Relaxed structures: Ba2FeWO6

In Ba2FeWO6, one Fe atom in 4 was replaced by Al or Ag. All runs used one cell of 40 atoms, in which the atoms and the lattice relaxed.

Al substituting for Fe in Ba2FeWO6 (Fm-3m), 1 in 4, spin-polarized, relaxed in r2SCAN:
{"group": "Pm-3m", "cell": {"a": 8.065}, "sites": [["Al", "1a", 0, 0, 0], ["Ba", "8g", 0.2498, 0.2498, 0.2498], ["Fe", "3c", 0, 0.5, 0.5], ["O", "6e", 0, 0, 0.2485], ["O", "6f", 0.2589, 0.5, 0.5], ["O", "12h", 0, 0.2378, 0.5], ["W", "1b", 0.5, 0.5, 0.5], ["W", "3d", 0, 0, 0.5]]}

Al substituting for Fe in Ba2FeWO6 (Fm-3m), 1 in 4, spin-polarized, relaxed in PBEsol:
{"group": "Pm-3m", "cell": {"a": 8.006}, "sites": [["Al", "1a", 0, 0, 0], ["Ba", "8g", 0.2504, 0.2504, 0.2504], ["Fe", "3c", 0, 0.5, 0.5], ["O", "6e", 0, 0, 0.2485], ["O", "6f", 0.2578, 0.5, 0.5], ["O", "12h", 0, 0.2398, 0.5], ["W", "1b", 0.5, 0.5, 0.5], ["W", "3d", 0, 0, 0.5]]}

Al substituting for Fe in Ba2FeWO6 (Fm-3m), 1 in 4, spin-polarized, relaxed in r2SCAN+rVV10:
{"group": "Pm-3m", "cell": {"a": 8.033}, "sites": [["Al", "1a", 0, 0, 0], ["Ba", "8g", 0.25, 0.25, 0.25], ["Fe", "3c", 0, 0.5, 0.5], ["O", "6e", 0, 0, 0.2483], ["O", "6f", 0.2582, 0.5, 0.5], ["O", "12h", 0, 0.2387, 0.5], ["W", "1b", 0.5, 0.5, 0.5], ["W", "3d", 0, 0, 0.5]]}

Ag substituting for Fe in Ba2FeWO6 (Fm-3m), 1 in 4, spin-polarized, relaxed in r2SCAN:
{"group": "Pm-3m", "cell": {"a": 8.183}, "sites": [["Ag", "1a", 0, 0, 0], ["Ba", "8g", 0.2489, 0.2489, 0.2489], ["Fe", "3c", 0, 0.5, 0.5], ["O", "6e", 0, 0, 0.2744], ["O", "6f", 0.2621, 0.5, 0.5], ["O", "12h", 0, 0.2417, 0.5], ["W", "1b", 0.5, 0.5, 0.5], ["W", "3d", 0, 0, 0.5]]}

Ag substituting for Fe in Ba2FeWO6 (Fm-3m), 1 in 4, spin-polarized, relaxed in PBEsol:
{"group": "Pm-3m", "cell": {"a": 8.126}, "sites": [["Ag", "1a", 0, 0, 0], ["Ba", "8g", 0.2497, 0.2497, 0.2497], ["Fe", "3c", 0, 0.5, 0.5], ["O", "6e", 0, 0, 0.2719], ["O", "6f", 0.2609, 0.5, 0.5], ["O", "12h", 0, 0.2423, 0.5], ["W", "1b", 0.5, 0.5, 0.5], ["W", "3d", 0, 0, 0.5]]}

Ag substituting for Fe in Ba2FeWO6 (Fm-3m), 1 in 4, spin-polarized, relaxed in r2SCAN+rVV10:
{"group": "Pm-3m", "cell": {"a": 8.151}, "sites": [["Ag", "1a", 0, 0, 0], ["Ba", "8g", 0.2489, 0.2489, 0.2489], ["Fe", "3c", 0, 0.5, 0.5], ["O", "6e", 0, 0, 0.2736], ["O", "6f", 0.2614, 0.5, 0.5], ["O", "12h", 0, 0.2422, 0.5], ["W", "1b", 0.5, 0.5, 0.5], ["W", "3d", 0, 0, 0.5]]}
